Crystal record: Pd3V2S8 (P-3m1)

The starting structure is a calculated one from the Open Quantum Materials Database.

Method
VASP relaxed the cell in HSE06+D3, with PBE PAW potentials (S, V_sv, Pd), a 500 eV cutoff, Gaussian smearing of 0.02 eV, 25% exact exchange screened at 0.2 1/Å, Pulay mixing, and energies, forces and stresses corrected to twice the k-points along each axis by r2SCAN's change. A copy was also relaxed with r2SCAN+D3(BJ) (our DFT code) and the machine-learned potential PET-MAD-S 1.6+D3(BJ).

Computing times, on virtual CPUs of a shared AMD EPYC server
Method | k-points | One run
HSE06+D3 (VASP) | 3×3×3 | not given
r2SCAN+D3(BJ) (our DFT code) | 4×4×4 | 38 s on 1 CPU
mBEEF (VASP) | 4×4×4 | not given
r2SCAN+D3(BJ)-ATM (our DFT code) | 4×4×4 | 17 s on 1 CPU
sX-LDA (VASP) | 2×2×2 | not given
G0W0@r2SCAN (VASP) | 3×3×3 | not given
PET-MAD-S 1.6+D3(BJ) | n/a | under 1 s on 1 CPU
One run is the wall time to compute the 13-atom cell from scratch, at fixed geometry with those k-points, plus any analysis of its bands, orbitals and charges, which differs between methods. Semilocal runs correct the energies, forces and stresses of HSE06+D3 (VASP) for a coarse k-mesh, and a single run's time leaves them out.

The formation energy's elemental references include the S8 molecule. HSE06+D3 (VASP): In tests on layered crystals, this functional mostly had a layer's own lattice within 1%, but put the layers 2 to 3% too far apart. The HSE06+D3 k-mesh is coarse, which can put its gap about 0.05 eV off.

Structure
data_Pd3V2S8
_symmetry_space_group_name_H-M 'P-3m1'
_symmetry_Int_Tables_number 164
_cell_length_a 7.204
_cell_length_b 7.204
_cell_length_c 6.766
_cell_angle_alpha 90
_cell_angle_beta 90
_cell_angle_gamma 120
loop_
_atom_site_label
_atom_site_fract_x
_atom_site_fract_y
_atom_site_fract_z
S1 0.6667 0.3333 0.4116
S2 0.1723 0.3447 0.1716
V1 0.3333 0.6667 0.2919
Pd1 0 0.5 0

Properties
Band gap (eV): HSE06+D3 gives 2.08, r2SCAN+D3(BJ) gives 1.04
Formation energy (eV/atom): r2SCAN+D3(BJ) gives −0.724, PET-MAD-S 1.6+D3(BJ) gives −0.663
Volume per atom (Å³): HSE06+D3 gives 23.39, r2SCAN+D3(BJ) gives 22.11, PET-MAD-S 1.6+D3(BJ) gives 21.52
Bulk modulus (GPa): PET-MAD-S 1.6+D3(BJ) gives 29

In HSE06+D3 the gap is indirect; the conduction edge is mainly Pd d and S p.

Stability
At 0 K, rVV10 in our DFT code finds no imaginary vibration at the zone centre.